Relaxed structures: Bi2O2Se

Films of Bi2O2Se with (101) faces were cut to different thicknesses. Each has the bulk's composition, and bare surfaces. The in-plane lattice was held at the bulk's, and all atoms relaxed.

The (101) surface of Bi2O2Se (I4/mmm), 3.7 Å film, relaxed in PBEsol (Quantum ESPRESSO):
5
Lattice="3.8771 0 0 -1.9386 6.377 0 0 0 15.6156" pbc="T T F"
O 1.939 4.244 6.819
Bi 0 5.534 6.951
Se 0 1.177 7.808
Bi 1.939 3.197 8.664
O 0 4.487 8.796

The (101) surface of Bi2O2Se (I4/mmm), 7.4 Å film, relaxed in PBEsol (Quantum ESPRESSO):
10
Lattice="3.8771 0 0 -1.9386 6.377 0 0 0 19.3067" pbc="T T F"
O 1.939 4.418 6.799
Bi 0 5.7 6.752
Se 0 1.177 7.89
O 0 4.779 8.706
Bi 1.939 3.49 8.776
Bi 1.939 0.042 10.531
O 1.939 5.13 10.601
Se 0 2.354 11.417
O 0 5.491 12.507
Bi 1.939 4.209 12.555

The (101) surface of Bi2O2Se (I4/mmm), 11.1 Å film, relaxed in PBEsol (Quantum ESPRESSO):
15
Lattice="3.8771 0 0 -1.9386 6.377 0 0 0 22.9977" pbc="T T F"
Bi 0 5.783 6.688
O 1.939 4.514 6.785
Se 0 1.272 7.837
O 0 4.869 8.649
Bi 1.939 3.651 8.802
Bi 1.939 0.241 10.359
O 1.939 5.283 10.536
Se 0 2.354 11.499
O 0 5.803 12.462
Bi 1.939 4.468 12.639
Bi 1.939 1.058 14.196
O 1.939 6.217 14.349
Se 0 3.437 15.16
O 1.939 0.195 16.213
Bi 1.939 5.303 16.31
